Trigonal InGa5PBi5 from first principles

This crystal was modelled from InGa5PAs5 (P3m1; itself made from GaAs by substitution) by replacing As by Bi.

The geometry is from r2SCAN (our DFT code, 500 eV cutoff) under symmetry constraints. Single-point runs followed with LDA (VASP). Values from PBEsol (our DFT code) and the machine-learned potential PET-MAD-S 1.6 follow a separate relaxation.

Computing times, on virtual CPUs of a shared AMD EPYC server
Method | k-points | One run
r2SCAN (our DFT code) | 9×9×2 | 2.5 min on 1 CPU
PBEsol (our DFT code) | 9×9×2 | 89 s on 1 CPU
LDA (VASP) | 9×9×2 | not given
HSE06 (our DFT code) | 9×9×2 | 2.2 min on 12 CPUs
PET-MAD-S 1.6 | n/a | under 1 s on 1 CPU
One run is the wall time to compute the 12-atom cell from scratch, at fixed geometry with those k-points, plus any analysis of its bands, orbitals and charges, which differs between methods.

The formation energy's elemental references include orthorhombic P. The density of states is a broadened average over interpolated bands, and can be 20% or more from the value at the Fermi level itself.

The crystal is trigonal (P3m1). Its primitive cell in POSCAR format:
InGa5PBi5
1.0
4.4198 0 0
-2.2099 3.8276 0
0 0 21.975
P Ga Bi In
1 5 5 1
Direct
0.6667 0.3333 0.7896
0.6667 0.3333 0.3428
0.6667 0.3333 0.6812
0 0 0.5118
0.6667 0.3333 0.985
0 0 0.8152
0.6667 0.3333 0.1102
0 0 0.299
0.6667 0.3333 0.4679
0 0 0.6364
0 0 0.9421
0 0 0.1667

Property | Method and value
Formation energy (eV/atom) | r2SCAN gives −0.012, PBEsol gives 0.071, PET-MAD-S 1.6 gives −0.020
Volume per atom (Å³) | r2SCAN gives 30.98, PBEsol gives 30.57, PET-MAD-S 1.6 gives 31.04
Bulk modulus (GPa) | PBEsol gives 44, PET-MAD-S 1.6 gives 43
Density of states within 0.4 eV of E_F (states/eV per atom) | r2SCAN gives 0.11, PBEsol gives 0.17, LDA gives 0.18
Shear modulus (GPa) | PBEsol gives 20, PET-MAD-S 1.6 gives 23
Debye temperature from elasticity (K) | PBEsol gives 179, PET-MAD-S 1.6 gives 192

It has no band gap in r2SCAN. It has none in HSE06 either.

At 0 K, PBEsol finds no imaginary vibration at the zone centre.